Relaxed structures: InGa4AlP6

In InGa4AlP6, every P atom was replaced by N or Sb. Each began in the structure of InGa4AlP6, and the atoms and the lattice relaxed within its symmetry.

InGa4AlP6 (P3m1), relaxed in LDA (CP2K):
{"group": "P3m1", "cell": {"a": 3.859, "c": 19.158}, "sites": [["Al", "1b", "1/3", "2/3", 0.8331], ["Ga", "1b", "1/3", "2/3", 0.1599], ["Ga", "1b", "1/3", "2/3", 0.5067], ["Ga", "1c", "2/3", "1/3", 0.67], ["Ga", "1c", "2/3", "1/3", 0.9971], ["In", "1c", "2/3", "1/3", 0.3348], ["P", "1b", "1/3", "2/3", 0.2817], ["P", "1b", "1/3", "2/3", 0.6295], ["P", "1b", "1/3", "2/3", 0.9562], ["P", "1c", "2/3", "1/3", 0.1198], ["P", "1c", "2/3", "1/3", 0.4664], ["P", "1c", "2/3", "1/3", 0.7928]]}

InGa4AlN6 (P3m1), relaxed in LDA (CP2K):
{"group": "P3m1", "cell": {"a": 3.205, "c": 15.766}, "sites": [["Al", "1b", "1/3", "2/3", 0.8331], ["Ga", "1b", "1/3", "2/3", 0.1552], ["Ga", "1b", "1/3", "2/3", 0.511], ["Ga", "1c", "2/3", "1/3", 0.6743], ["Ga", "1c", "2/3", "1/3", 0.9925], ["In", "1c", "2/3", "1/3", 0.3344], ["N", "1b", "1/3", "2/3", 0.2767], ["N", "1b", "1/3", "2/3", 0.6342], ["N", "1b", "1/3", "2/3", 0.9519], ["N", "1c", "2/3", "1/3", 0.1156], ["N", "1c", "2/3", "1/3", 0.4714], ["N", "1c", "2/3", "1/3", 0.7977]]}

InGa4AlSb6 (P3m1), relaxed in LDA (CP2K):
{"group": "P3m1", "cell": {"a": 4.323, "c": 21.429}, "sites": [["Al", "1b", "1/3", "2/3", 0.833], ["Ga", "1b", "1/3", "2/3", 0.1609], ["Ga", "1b", "1/3", "2/3", 0.5056], ["Ga", "1c", "2/3", "1/3", 0.669], ["Ga", "1c", "2/3", "1/3", 0.9975], ["In", "1c", "2/3", "1/3", 0.3351], ["Sb", "1b", "1/3", "2/3", 0.2834], ["Sb", "1b", "1/3", "2/3", 0.6286], ["Sb", "1b", "1/3", "2/3", 0.9569], ["Sb", "1c", "2/3", "1/3", 0.1206], ["Sb", "1c", "2/3", "1/3", 0.4653], ["Sb", "1c", "2/3", "1/3", 0.7922]]}
